Relaxed structures: InAlP2

Films of InAlP2 with (11-20) faces were cut to different thicknesses. Each has the bulk's composition, and bare surfaces. Indices refer to the conventional cell of the ordered crystal (R3m). On the cubic axes of the simpler crystal in which Al and In aren't told apart, (11-20) is of the type {110}. The in-plane lattice was held at the bulk's, and all atoms relaxed.

The (11-20) surface of InAlP2 (R3m), 10.1 Å film, relaxed in PBE (VASP):
20
Lattice="7.0238 0 0 -2.3329 6.6118 0 0 0 21.096" pbc="T T F"
P -1.081 5.909 6.152
P 3.38 2.423 6.461
In 5.642 3.501 6.822
Al 3.24 0.152 7.046
In -2.238 6.544 8.388
P 0.202 2.464 8.486
Al 2.454 3.214 8.509
P 2.35 5.656 8.571
P 3.482 2.381 10.548
In -1.095 3.238 10.548
P -1.01 5.794 10.548
Al 1.259 6.55 10.548
P 2.35 5.656 12.524
P 0.202 2.464 12.61
Al 2.454 3.214 12.587
In -2.238 6.544 12.708
Al 3.24 0.152 14.05
In 5.642 3.501 14.274
P 3.38 2.423 14.635
P -1.081 5.909 14.944
